Relaxed structures: Sn2Ge5Si

In Sn2Ge5Si, one Si atom in 4 was replaced by B or Sb. All runs used one cell of 32 atoms, in which the atoms and the lattice relaxed.

Sn2Ge5Si (P3m1), relaxed in r2SCAN (VASP):
{"group": "P3m1", "cell": {"a": 4.155, "c": 13.624}, "sites": [["Ge", "1a", 0, 0, 0.6513], ["Ge", "1b", "1/3", "2/3", 0.098], ["Ge", "1b", "1/3", "2/3", 0.5952], ["Ge", "1b", "1/3", "2/3", 0.9186], ["Ge", "1c", "2/3", "1/3", 0.1556], ["Si", "1c", "2/3", "1/3", 0.3334], ["Sn", "1a", 0, 0, 0.8469], ["Sn", "1b", "1/3", "2/3", 0.4007]]}

Sn2Ge5Si (P3m1), relaxed in optB88-vdW (CP2K):
{"group": "P3m1", "cell": {"a": 4.236, "c": 13.863}, "sites": [["Ge", "1a", 0, 0, 0.349], ["Ge", "1b", "1/3", "2/3", 0.0808], ["Ge", "1b", "1/3", "2/3", 0.4055], ["Ge", "1b", "1/3", "2/3", 0.9011], ["Ge", "1c", "2/3", "1/3", 0.844], ["Si", "1c", "2/3", "1/3", 0.6663], ["Sn", "1a", 0, 0, 0.1529], ["Sn", "1b", "1/3", "2/3", 0.6004]]}

B substituting for Si in Sn2Ge5Si (P3m1), 1 in 4, relaxed in r2SCAN (VASP):
{"group": "P3m1", "cell": {"a": 8.216, "c": 13.551}, "sites": [["B", "1a", 0, 0, 0.3326], ["Ge", "1a", 0, 0, 0.176], ["Ge", "1b", "1/3", "2/3", 0.0988], ["Ge", "1b", "1/3", "2/3", 0.5942], ["Ge", "1b", "1/3", "2/3", 0.9198], ["Ge", "1c", "2/3", "1/3", 0.6466], ["Ge", "3d", 0.1659, 0.3319, 0.6505], ["Ge", "3d", 0.3278, 0.1639, 0.1019], ["Ge", "3d", 0.331, 0.1655, 0.5893], ["Ge", "3d", 0.3325, 0.1662, 0.9223], ["Ge", "3d", 0.5002, 0.0005, 0.1576], ["Si", "3d", 0.5022, 0.0044, 0.335], ["Sn", "1b", "1/3", "2/3", 0.3995], ["Sn", "1c", "2/3", "1/3", 0.8453], ["Sn", "3d", 0.1662, 0.3323, 0.8458], ["Sn", "3d", 0.3039, 0.1519, 0.3934]]}

B substituting for Si in Sn2Ge5Si (P3m1), 1 in 4, relaxed in PBEsol (GPAW):
{"group": "P3m1", "cell": {"a": 8.202, "c": 13.531}, "sites": [["B", "1a", 0, 0, 0.3335], ["Ge", "1a", 0, 0, 0.1771], ["Ge", "1b", "1/3", "2/3", 0.0994], ["Ge", "1b", "1/3", "2/3", 0.5937], ["Ge", "1b", "1/3", "2/3", 0.9199], ["Ge", "1c", "2/3", "1/3", 0.6462], ["Ge", "3d", 0.1659, 0.3318, 0.6501], ["Ge", "3d", 0.327, 0.1635, 0.1025], ["Ge", "3d", 0.3311, 0.1655, 0.5887], ["Ge", "3d", 0.3323, 0.1662, 0.9223], ["Ge", "3d", 0.5003, 0.0007, 0.1579], ["Si", "3d", 0.5026, 0.0051, 0.3358], ["Sn", "1b", "1/3", "2/3", 0.3994], ["Sn", "1c", "2/3", "1/3", 0.8446], ["Sn", "3d", 0.1662, 0.3324, 0.8449], ["Sn", "3d", 0.3026, 0.1513, 0.3934]]}

B substituting for Si in Sn2Ge5Si (P3m1), 1 in 4, relaxed in optB88-vdW (CP2K):
{"group": "P3m1", "cell": {"a": 8.369, "c": 13.807}, "sites": [["B", "1a", 0, 0, 0.3332], ["Ge", "1a", 0, 0, 0.1775], ["Ge", "1b", "1/3", "2/3", 0.0991], ["Ge", "1b", "1/3", "2/3", 0.5929], ["Ge", "1b", "1/3", "2/3", 0.9202], ["Ge", "1c", "2/3", "1/3", 0.6464], ["Ge", "3d", 0.1659, 0.3319, 0.6504], ["Ge", "3d", 0.3276, 0.1638, 0.1021], ["Ge", "3d", 0.3309, 0.1655, 0.5882], ["Ge", "3d", 0.3321, 0.166, 0.9224], ["Ge", "3d", 0.5003, 0.0006, 0.1587], ["Si", "3d", 0.502, 0.004, 0.3353], ["Sn", "1b", "1/3", "2/3", 0.3985], ["Sn", "1c", "2/3", "1/3", 0.8455], ["Sn", "3d", 0.1663, 0.3325, 0.8457], ["Sn", "3d", 0.3044, 0.1522, 0.3926]]}

Sb substituting for Si in Sn2Ge5Si (P3m1), 1 in 4, relaxed in r2SCAN (VASP):
{"group": "P3m1", "cell": {"a": 8.378, "c": 13.705}, "sites": [["Ge", "1a", 0, 0, 0.1376], ["Ge", "1b", "1/3", "2/3", 0.0975], ["Ge", "1b", "1/3", "2/3", 0.5966], ["Ge", "1b", "1/3", "2/3", 0.9183], ["Ge", "1c", "2/3", "1/3", 0.6538], ["Ge", "3d", 0.0005, 0.5002, 0.1535], ["Ge", "3d", 0.1674, 0.3347, 0.6525], ["Ge", "3d", 0.3341, 0.1671, 0.6001], ["Ge", "3d", 0.3341, 0.1671, 0.9167], ["Ge", "3d", 0.3379, 0.1689, 0.0956], ["Sb", "1a", 0, 0, 0.3316], ["Si", "3d", 0.003, 0.5015, 0.3313], ["Sn", "1b", "1/3", "2/3", 0.4026], ["Sn", "1c", "2/3", "1/3", 0.8476], ["Sn", "3d", 0.1669, 0.3338, 0.8481], ["Sn", "3d", 0.3565, 0.1783, 0.407]]}

Sb substituting for Si in Sn2Ge5Si (P3m1), 1 in 4, relaxed in PBEsol (GPAW):
{"group": "P3m1", "cell": {"a": 8.362, "c": 13.671}, "sites": [["Ge", "1a", 0, 0, 0.1375], ["Ge", "1b", "1/3", "2/3", 0.0973], ["Ge", "1b", "1/3", "2/3", 0.5967], ["Ge", "1b", "1/3", "2/3", 0.9176], ["Ge", "1c", "2/3", "1/3", 0.6534], ["Ge", "3d", 0.001, 0.5005, 0.1533], ["Ge", "3d", 0.1674, 0.3348, 0.6525], ["Ge", "3d", 0.3339, 0.167, 0.6002], ["Ge", "3d", 0.3341, 0.1671, 0.9165], ["Ge", "3d", 0.338, 0.169, 0.0961], ["Sb", "1a", 0, 0, 0.3318], ["Si", "3d", 0.0035, 0.5017, 0.3316], ["Sn", "1b", "1/3", "2/3", 0.4031], ["Sn", "1c", "2/3", "1/3", 0.8471], ["Sn", "3d", 0.1668, 0.3336, 0.8478], ["Sn", "3d", 0.3566, 0.1783, 0.4072]]}

Sb substituting for Si in Sn2Ge5Si (P3m1), 1 in 4, relaxed in optB88-vdW (CP2K):
{"group": "P3m1", "cell": {"a": 8.543, "c": 13.967}, "sites": [["Ge", "1a", 0, 0, 0.1366], ["Ge", "1b", "1/3", "2/3", 0.0974], ["Ge", "1b", "1/3", "2/3", 0.5956], ["Ge", "1b", "1/3", "2/3", 0.9181], ["Ge", "1c", "2/3", "1/3", 0.6539], ["Ge", "3d", 0.0008, 0.5004, 0.1545], ["Ge", "3d", 0.1674, 0.3349, 0.6528], ["Ge", "3d", 0.334, 0.167, 0.5995], ["Ge", "3d", 0.3346, 0.1673, 0.9165], ["Ge", "3d", 0.3387, 0.1693, 0.0955], ["Sb", "1a", 0, 0, 0.3313], ["Si", "3d", 0.0026, 0.5013, 0.332], ["Sn", "1b", "1/3", "2/3", 0.4015], ["Sn", "1c", "2/3", "1/3", 0.8478], ["Sn", "3d", 0.1669, 0.3337, 0.8489], ["Sn", "3d", 0.356, 0.178, 0.4062]]}
